Computed properties of Ca2TlGaN2 (P4mm)

This crystal was derived from Ca2InGaN2 (P4mm) by replacing In by Tl.

Method
VASP relaxed the cell in r2SCAN, with PBE PAW potentials (N, Ca_sv, Ga_d, Tl_d), a 520 eV cutoff, Gaussian smearing of 0.1 eV. A copy was also relaxed with PBEsol (VASP), the machine-learned potential SevenNet-0 and SG4 (VASP).

Computing times, on virtual CPUs of a shared AMD EPYC server
Method | k-points | One run
r2SCAN (VASP) | 10×10×5 | not given
PBEsol (VASP) | 10×10×5 | not given
SG4 (VASP) | 10×10×5 | not given
SCAN (GPAW) | 10×10×5 | 3.6 min on 8 CPUs
HSE06 (VASP) | 8×8×4 | not given
SevenNet-0 | n/a | under 1 s on 1 CPU
One run is the wall time to compute the 6-atom cell from scratch, at fixed geometry with those k-points, plus any analysis of its bands, orbitals and charges, which differs between methods. HSE06 (VASP) takes its exact exchange from every second k-point along each axis.

Optical values are for the mean permittivity over polarisations, from direct transitions, broadened by 0.1 eV or more, and lack excitons, local fields and phonons. They have a k-mesh of their own (24×24×12), which can leave them a few per cent off. Free electrons have Gaussian fillings of 0.2 eV here, and an assumed damping of 0.1 eV. In tests on known metals, the reflectance of orange or red light was typically 5 points off, but up to 30 in coloured ones such as copper and gold. In tests on known crystals, the index and extinction at 193 nm were typically 0.1 off, and at times 0.6. SG4 is a GGA for solids, built on the semiclassical atom's expansion to fourth order. The density of states is a broadened average over interpolated bands, and can be 20% or more from the value at the Fermi level itself. A review of the runs doubts the density of states, as the k-mesh, or the interpolation on it, may be too coarse.

Structure
Tetragonal, P4mm (No. 99), with a = 3.647 Å, c = 7.910 Å
N 1a (0, 0, 0.296), 1b (1/2, 1/2, 0.975)
Ca 1a (0, 0, 0.000), 1b (1/2, 1/2, 0.281)
Ga 1b (1/2, 1/2, 0.743)
Tl 1a (0, 0, 0.570)

Properties
Property | Method and value
Formation energy (eV/atom) | r2SCAN gives −0.682, PBEsol gives −0.635, SevenNet-0 gives −0.531, SG4 gives −0.543
Volume per atom (Å³) | r2SCAN gives 17.53, PBEsol gives 17.09, SevenNet-0 gives 17.85, SG4 gives 17.05
Reflectance at 589 nm (%) | r2SCAN gives 25.9, PBEsol gives 28.9, SG4 gives 29.2
Refractive index at 589 nm | r2SCAN gives 1.91, PBEsol gives 2.27, SG4 gives 2.28
Extinction coefficient at 193 nm | r2SCAN gives 1.64, PBEsol gives 1.57, SG4 gives 1.57
Bulk modulus (GPa) | SevenNet-0 gives 54
Density of states at E_F (states/eV per atom) | r2SCAN gives 0.13, PBEsol gives 0.13, SG4 gives 0.13

It has no band gap in r2SCAN. It has none in HSE06 either.

Stability
At 0 K, SevenNet-0 finds no imaginary vibration in a supercell of 24 atoms.